MgLa2GeO6 (C2/m)

This crystal was built from MgLa2TiO6 (C2/m) by replacing Ti by Ge.

How was it computed?
Structure relaxed by r2SCAN in our DFT code. Also run on that structure: the hybrid HSE06 (VASP). Relaxed separately: PBEsol (our DFT code).

Computing times, on virtual CPUs of a shared AMD EPYC server
Method | k-points | One run
r2SCAN (our DFT code) | 6×6×6 | 62 s on 1 CPU
PBEsol (our DFT code) | 6×6×6 | 31 s on 1 CPU
MS1 (VASP) | 6×6×6 | not given
HSE06 (VASP) | 3×3×3 | not given
DD-RSH-CAM (our DFT code) | 3×3×3 | 49 s on 1 CPU
HSE06+BSE (VASP) | 5×5×5 | not given
One run is the wall time to compute the 10-atom cell from scratch, at fixed geometry with those k-points, plus any analysis of its bands, orbitals and charges, which differs between methods. One run of DD-RSH-CAM (our DFT code) leaves out the run for its permittivity. The time of a method with +BSE in its name includes its semilocal bands and screening, but not the run whose gap it borrows.

Where are the atoms?
The crystal is monoclinic (C2/m). Its primitive cell in POSCAR format:
MgLa2GeO6
1.0
4.7499 -2.7379 -0.008
4.7499 2.7379 -0.008
-3.1889 0 4.5157
O Mg Ge La
6 1 1 2
Direct
0.2602 0.2602 0.1911
0.7398 0.7398 0.8089
0.7791 0.295 0.2981
0.2209 0.705 0.7019
0.705 0.2209 0.7019
0.295 0.7791 0.2981
0 0 0
0.5 0.5 0.5
0.2495 0.2495 0.7447
0.7505 0.7505 0.2553

La has 5 O at 2.41 to 2.55 Å; Mg has 6 O at 2.04 to 2.05 Å; Ge has 6 O at 1.89 to 1.90 Å.

What does the calculation predict?
Band gap (eV): r2SCAN gives 4.45, HSE06 gives 5.43, PBEsol gives 3.91
Formation energy (eV/atom): r2SCAN gives −3.118, PBEsol gives −2.934
Volume per atom (Å³): r2SCAN gives 11.73, PBEsol gives 11.63
Mean static permittivity: r2SCAN gives 24.3, PBEsol gives 24.8
Bulk modulus (GPa): PBEsol gives 160
Harmonic-mean electron mass (m_e): r2SCAN gives 0.764, PBEsol gives 0.714

In r2SCAN the gap is indirect; the valence edge is mainly O p; the conduction edge is mainly La d. Excitons were added by the Bethe-Salpeter equation (HSE06+BSE, in VASP), on PBEsol bands moved rigidly to the gap of HSE06. The equation's k-mesh and limited bands can put its refractive index 5% off, or 10% near the absorption edge. HSE06's gap is often 1 to 3 eV too narrow in a wide-gap crystal, and about 1 eV in a thin film, which puts the excitons too low by as much, and an index up to 15% too high. In HSE06+BSE, the mean refractive index at 589 nm is 2.15.

What has been measured?
A sample of this composition has been made, with a cell that fits R3 (quoted by Du et al., 2019).

What is known of its stability?
At 0 K, r2SCAN finds no imaginary vibration at the zone centre, though the machine-learned potential MACE-MPA-0 finds it unstable, with imaginary vibration in a supercell of 80 atoms (down to 68i cm⁻¹).